Relaxed structures: WVS3Se

In WVS3Se, one Se atom in 4 was replaced by As or Bi. All runs used one cell of 24 atoms, in which the atoms and the lattice relaxed.

As substituting for Se in WVS3Se (P3m1), 1 in 4, spin-polarized, relaxed in PBE+D3(BJ):
{"group": "P3m1", "cell": {"a": 6.368, "c": 11.836}, "sites": [["As", "1a", 0, 0, 0.8952], ["S", "1a", 0, 0, 0.6113], ["S", "1c", "2/3", "1/3", 0.1279], ["S", "1c", "2/3", "1/3", 0.3749], ["S", "3d", 0.1657, 0.3315, 0.1278], ["S", "3d", 0.1671, 0.3342, 0.3752], ["S", "3d", 0.5001, 0.0002, 0.613], ["Se", "3d", 0.0003, 0.5002, 0.8886], ["V", "1a", 0, 0, 0.2528], ["V", "3d", 0.0003, 0.5001, 0.2511], ["W", "1c", "2/3", "1/3", 0.7426], ["W", "3d", 0.1644, 0.3288, 0.7429]]}

Bi substituting for Se in WVS3Se (P3m1), 1 in 4, spin-polarized, relaxed in PBE+D3(BJ):
{"group": "P3m1", "cell": {"a": 6.332, "c": 12.174}, "sites": [["Bi", "1a", 0, 0, 0.9364], ["S", "1a", 0, 0, 0.6057], ["S", "1c", "2/3", "1/3", 0.1307], ["S", "1c", "2/3", "1/3", 0.3753], ["S", "3d", 0.0038, 0.5019, 0.6097], ["S", "3d", 0.1671, 0.3342, 0.3736], ["S", "3d", 0.1675, 0.335, 0.1343], ["Se", "3d", 0.5012, 0.0024, 0.8796], ["V", "1a", 0, 0, 0.2551], ["V", "3d", 0.5023, 0.0047, 0.2536], ["W", "1c", "2/3", "1/3", 0.7367], ["W", "3d", 0.1622, 0.3245, 0.7359]]}
